Relaxed structures: Ni2AuCuSn4

In Ni2AuCuSn4, one Ni atom in 8 (next to 2 Cu and 6 Sn) was replaced by Li, Co or Ga. All runs used one cell of 32 atoms, in which the atoms and the lattice relaxed.

Li substituting for Ni (next to 2 Cu and 6 Sn) in Ni2AuCuSn4 (P2/m), 1 in 8, relaxed in PBEsol:
{"group": "C2/m", "cell": {"a": 10.354, "b": 16.384, "c": 8.709, "beta": 126.47}, "sites": [["Au", "4h", 0, 0.1283, 0.5], ["Au", "4h", 0, 0.3746, 0.5], ["Cu", "4e", 0.25, 0.25, 0], ["Cu", "4i", 0.2498, 0, 0.0004], ["Li", "2a", 0, 0, 0], ["Ni", "2b", 0, 0.5, 0], ["Ni", "4g", 0, 0.2504, 0], ["Ni", "8j", 0.2484, 0.1238, 0.4965], ["Sn", "4i", 0.0518, 0, 0.3338], ["Sn", "4i", 0.0565, 0.5, 0.3273], ["Sn", "8j", 0.0578, 0.251, 0.327], ["Sn", "8j", 0.1938, 0.3754, 0.1552], ["Sn", "8j", 0.199, 0.1279, 0.1561]]}

Co substituting for Ni (next to 2 Cu and 6 Sn) in Ni2AuCuSn4 (P2/m), 1 in 8, relaxed in PBEsol:
{"group": "C2/m", "cell": {"a": 10.316, "b": 16.276, "c": 8.695, "beta": 126.37}, "sites": [["Au", "4h", 0, 0.1243, 0.5], ["Au", "4h", 0, 0.3746, 0.5], ["Co", "2a", 0, 0, 0], ["Cu", "4e", 0.25, 0.25, 0], ["Cu", "4i", 0.2493, 0.5, 0.0001], ["Ni", "2b", 0, 0.5, 0], ["Ni", "4g", 0, 0.2498, 0], ["Ni", "8j", 0.2499, 0.375, 0.4997], ["Sn", "4i", 0.0559, 0, 0.3237], ["Sn", "4i", 0.0563, 0.5, 0.3271], ["Sn", "8j", 0.056, 0.2497, 0.3266], ["Sn", "8j", 0.1928, 0.1238, 0.1542], ["Sn", "8j", 0.1941, 0.3747, 0.156]]}

Ga substituting for Ni (next to 2 Cu and 6 Sn) in Ni2AuCuSn4 (P2/m), 1 in 8, relaxed in PBEsol:
{"group": "C2/m", "cell": {"a": 10.325, "b": 16.483, "c": 8.746, "beta": 126.13}, "sites": [["Au", "4h", 0, 0.1231, 0.5], ["Au", "4h", 0, 0.3688, 0.5], ["Cu", "4e", 0.25, 0.25, 0], ["Cu", "4i", 0.2476, 0, 0.0005], ["Ga", "2a", 0, 0, 0], ["Ni", "2b", 0, 0.5, 0], ["Ni", "4g", 0, 0.2521, 0], ["Ni", "8j", 0.2494, 0.3754, 0.4987], ["Sn", "4i", 0.2102, 0.5, 0.6507], ["Sn", "4i", 0.2313, 0, 0.6751], ["Sn", "8j", 0.0392, 0.1328, 0.8369], ["Sn", "8j", 0.0406, 0.376, 0.8459], ["Sn", "8j", 0.2317, 0.2485, 0.6733]]}
